Relaxed structures: Al8NP7

One point defect at a time was put into Al8NP7: N vacancy; P-on-N antisite; O interstitial. The perfect cell has 64 atoms. Its lattice was held, and the atoms relaxed.

A neutral N vacancy in Al8NP7 (P-4m2), 64-atom cell, spin-polarized, relaxed in r2SCAN:
{"group": "I-42m", "cell": {"a": 10.688, "c": 21.2}, "sites": [["Al", "8i", 0.1065, 0.1065, 0.4465], ["Al", "8i", 0.1078, 0.1078, 0.1968], ["Al", "8i", 0.1084, 0.1084, 0.6968], ["Al", "8i", 0.1207, 0.1207, 0.9445], ["Al", "16j", 0.1269, 0.3716, 0.5658], ["Al", "16j", 0.1278, 0.3709, 0.3146], ["N", "2b", 0, 0, 0.5], ["N", "4e", 0, 0, 0.2499], ["P", "4c", 0, 0.5, 0], ["P", "4d", 0, 0.5, 0.25], ["P", "8i", 0.2449, 0.2449, 0.5], ["P", "8i", 0.2498, 0.2498, 0.248], ["P", "16j", 0.0003, 0.2396, 0.1256], ["P", "16j", 0.0005, 0.2379, 0.3746]]}

A neutral N vacancy in Al8NP7 (P-4m2), 64-atom cell, spin-polarized, relaxed in PBEsol:
{"group": "I-42m", "cell": {"a": 10.679, "c": 21.136}, "sites": [["Al", "8i", 0.1065, 0.1065, 0.4467], ["Al", "8i", 0.1076, 0.1076, 0.1972], ["Al", "8i", 0.1082, 0.1082, 0.697], ["Al", "8i", 0.1187, 0.1187, 0.9455], ["Al", "16j", 0.1271, 0.3716, 0.5658], ["Al", "16j", 0.1283, 0.3708, 0.3148], ["N", "2b", 0, 0, 0.5], ["N", "4e", 0, 0, 0.25], ["P", "4c", 0, 0.5, 0], ["P", "4d", 0, 0.5, 0.25], ["P", "8i", 0.2456, 0.2456, 0.4996], ["P", "8i", 0.2499, 0.2499, 0.2475], ["P", "16j", 0.0005, 0.2385, 0.1255], ["P", "16j", 0.0006, 0.2375, 0.3747]]}

A neutral P-on-N antisite in Al8NP7 (P-4m2), 64-atom cell, relaxed in r2SCAN:
{"group": "I-42m", "cell": {"a": 10.688, "c": 21.2}, "sites": [["Al", "8i", 0.1059, 0.1059, 0.4463], ["Al", "8i", 0.108, 0.108, 0.197], ["Al", "8i", 0.1087, 0.1087, 0.6968], ["Al", "8i", 0.1282, 0.1282, 0.9374], ["Al", "16j", 0.1249, 0.3701, 0.3136], ["Al", "16j", 0.1271, 0.3718, 0.5657], ["N", "2b", 0, 0, 0.5], ["N", "4e", 0, 0, 0.25], ["P", "2a", 0, 0, 0], ["P", "4c", 0, 0.5, 0], ["P", "4d", 0, 0.5, 0.25], ["P", "8i", 0.2431, 0.2431, 0.4997], ["P", "8i", 0.2496, 0.2496, 0.2482], ["P", "16j", 0, 0.2374, 0.6253], ["P", "16j", 0.0006, 0.2447, 0.1284]]}

A neutral P-on-N antisite in Al8NP7 (P-4m2), 64-atom cell, relaxed in PBEsol:
{"group": "I-42m", "cell": {"a": 10.679, "c": 21.136}, "sites": [["Al", "8i", 0.1057, 0.1057, 0.4465], ["Al", "8i", 0.1078, 0.1078, 0.1972], ["Al", "8i", 0.1084, 0.1084, 0.6969], ["Al", "8i", 0.1284, 0.1284, 0.9374], ["Al", "16j", 0.125, 0.3698, 0.3135], ["Al", "16j", 0.1272, 0.3718, 0.5658], ["N", "2b", 0, 0, 0.5], ["N", "4e", 0, 0, 0.25], ["P", "2a", 0, 0, 0], ["P", "4c", 0, 0.5, 0], ["P", "4d", 0, 0.5, 0.25], ["P", "8i", 0.2429, 0.2429, 0.4996], ["P", "8i", 0.2496, 0.2496, 0.2476], ["P", "16j", 0, 0.237, 0.3748], ["P", "16j", 0.0007, 0.2445, 0.1286]]}

A neutral O interstitial in Al8NP7 (P-4m2), 64-atom cell, relaxed in r2SCAN:
65
Lattice="-7.5577 7.5577 0 7.5577 7.5577 0 0 7.5577 -10.5999" pbc="T T T"
N -3.783 11.441 -10.597
P 3.773 15.528 -10.302
Al 2.147 11.335 -9.529
Al -2.135 11.389 -9.482
Al -2.153 18.884 -9.533
Al 2.13 18.948 -9.478
Al -5.629 15.133 -9.236
Al -1.925 15.126 -9.244
Al 1.843 15.227 -9.091
Al 5.717 15.205 -9.118
P 1.98 9.556 -7.985
P 1.985 13.148 -8.003
P 5.564 13.14 -8.009
P -5.592 13.172 -7.956
P -1.971 13.168 -7.958
P -1.993 17.105 -7.99
P -1.944 9.63 -7.909
P 1.925 17.206 -7.885
Al -0.026 5.615 -6.715
Al 0.037 9.521 -6.681
Al 0.016 13.174 -6.713
Al -0.061 17.079 -6.674
Al 3.775 9.702 -6.46
Al 3.775 12.974 -6.466
Al -3.781 9.7 -6.443
Al -3.781 12.979 -6.449
P -3.781 15.121 -5.357
P 3.777 15.107 -5.363
P 0.004 7.559 -5.332
N -3.78 11.33 -5.332
P 0.036 11.348 -5.286
N 3.774 11.339 -5.325
P 7.501 11.349 -5.288
P -0.016 15.115 -5.327
Al -5.45 11.29 -4.25
Al -2.121 11.303 -4.233
Al 2.151 11.327 -4.176
Al 5.394 11.335 -4.173
Al -1.936 7.544 -3.955
Al 1.929 15.098 -3.957
Al 1.95 7.533 -3.939
Al -1.959 15.097 -3.933
P 1.931 5.505 -2.767
P -1.982 5.586 -2.663
P -5.593 9.511 -2.696
P -1.97 9.514 -2.692
P 1.997 9.513 -2.663
P 5.553 9.521 -2.661
P -1.943 13.081 -2.739
P 1.978 13.138 -2.669
Al -0.013 1.94 -1.422
Al 0.015 5.603 -1.42
Al 0.009 9.495 -1.418
Al -0.009 13.158 -1.418
Al 3.764 5.154 -1.338
Al -3.783 9.616 -1.182
Al -3.783 5.474 -1.149
Al 3.774 9.845 -1.124
O 3.671 6.662 -0.591
N -3.783 11.233 -0.072
P -0.004 3.773 -0.002
P -3.781 7.554 -0.031
P 0.023 7.555 -0.029
P 0.001 11.329 0
P -0.01 15.112 -0.035

A neutral O interstitial in Al8NP7 (P-4m2), 64-atom cell, relaxed in PBEsol:
65
Lattice="-7.5512 7.5512 0 7.5512 7.5512 0 0 7.5512 -10.5678" pbc="T T T"
P 0.004 11.323 -10.56
N -3.777 11.438 -10.565
P 0.01 18.867 -10.554
P 3.77 15.512 -10.27
Al 2.152 11.334 -9.5
Al -2.134 11.38 -9.465
Al -2.15 18.858 -9.509
Al 2.14 18.934 -9.449
Al -5.608 15.126 -9.195
Al -1.91 15.106 -9.219
Al 5.733 15.156 -9.117
Al 1.848 15.23 -9.03
P 1.978 9.561 -7.954
P 1.989 13.136 -7.973
P 5.558 13.11 -7.987
P -1.999 17.084 -7.971
P -1.958 9.604 -7.919
P -1.969 13.147 -7.934
P -5.58 13.159 -7.926
P 1.915 17.216 -7.838
Al -0.025 5.604 -6.696
Al 0.022 9.513 -6.672
Al 0.018 13.158 -6.69
Al -0.077 17.065 -6.647
Al -3.769 9.689 -6.424
Al 3.773 9.697 -6.435
Al -3.772 12.962 -6.424
Al 3.774 12.955 -6.441
P -3.772 15.108 -5.352
P 3.781 15.092 -5.358
P 0.003 7.553 -5.322
N -3.766 11.317 -5.318
P 0.025 11.334 -5.258
N 3.772 11.327 -5.306
P 7.484 11.339 -5.258
P -0.016 15.099 -5.307
Al -5.443 11.261 -4.264
Al -2.128 11.304 -4.208
Al 2.151 11.306 -4.17
Al 5.382 11.331 -4.155
Al -1.932 7.541 -3.939
Al 1.95 7.519 -3.933
Al -1.957 15.09 -3.916
Al 1.935 15.081 -3.948
P 1.927 5.477 -2.79
P -5.578 9.504 -2.693
P -1.967 9.516 -2.678
P 2.005 9.497 -2.656
P -1.942 13.085 -2.702
P 1.989 13.115 -2.669
P -1.975 5.584 -2.647
P 5.547 9.52 -2.649
Al -0.005 1.945 -1.423
Al 0.03 5.598 -1.418
Al 0.017 9.487 -1.412
Al 0.01 13.14 -1.411
Al 3.741 5.162 -1.331
Al -3.777 9.618 -1.174
Al -3.776 5.474 -1.143
Al 3.774 9.844 -1.116
O 3.46 6.691 -0.626
N -3.778 11.236 -0.068
P 0.044 7.548 -0.024
P -3.769 7.554 -0.035
P 0.021 15.098 -0.043
